Monoclinic ScGaAl6N8 from first principles

ScGaAl6N8 was derived from InGaAl6N8 (Pm; itself made from GaAl3N4 by substitution) by replacing In by Sc.

VASP relaxed the cell in PBEsol, with PBE PAW potentials (N, Al, Sc_sv, Ga_d), a 520 eV cutoff, Gaussian smearing of 0.1 eV. A copy was also relaxed with the machine-learned potential PET-OMAD-S.

Computing times, on virtual CPUs of a shared server
Method | k-points | One run
PBEsol (VASP) | 5×9×3 | 2.9 min on 2 CPUs
PET-OMAD-S | n/a | under 1 s on 1 CPU
One run is the wall time to compute the 16-atom cell from scratch, at fixed geometry with those k-points, plus any analysis of its bands, orbitals and charges, which differs between methods.

The crystal is monoclinic (Pm). Its primitive cell in extended XYZ format, in Å:
16
Lattice="0 -0.011 5.4984 3.1641 0 0 0 10.1322 -0.0052" pbc="T T T"
N 0 9.653 1.823
N 1.582 9.511 4.577
N 1.582 6.888 0.8
N 0 6.939 3.772
N 0 4.514 1.846
N 1.582 4.417 4.57
N 1.582 1.945 0.872
N 0 1.914 3.707
Al 1.582 7.573 4.583
Al 1.582 0.045 0.903
Al 0 0.003 3.675
Al 1.582 2.522 4.573
Al 1.582 5.014 0.887
Al 0 5.037 3.695
Ga 0 2.534 1.844
Sc 0 7.56 1.823

Sc has 4 N at 2.00 to 2.09 Å; Al has 4 N at 1.85 to 1.94 Å; Ga has 4 N at 1.95 to 1.98 Å.

At 0 K, PET-OMAD-S finds no imaginary vibration in a supercell of 64 atoms.

Band gap (eV): PBEsol gives 3.61
Formation energy (eV/atom): PBEsol gives −1.398, PET-OMAD-S gives −1.382
Volume per atom (Å³): PBEsol gives 11.02, PET-OMAD-S gives 11.02
Bulk modulus (GPa): PET-OMAD-S gives 187
Harmonic-mean electron mass (m_e): PBEsol gives 0.297

In PBEsol the gap is nearly direct; the valence edge is mainly N p.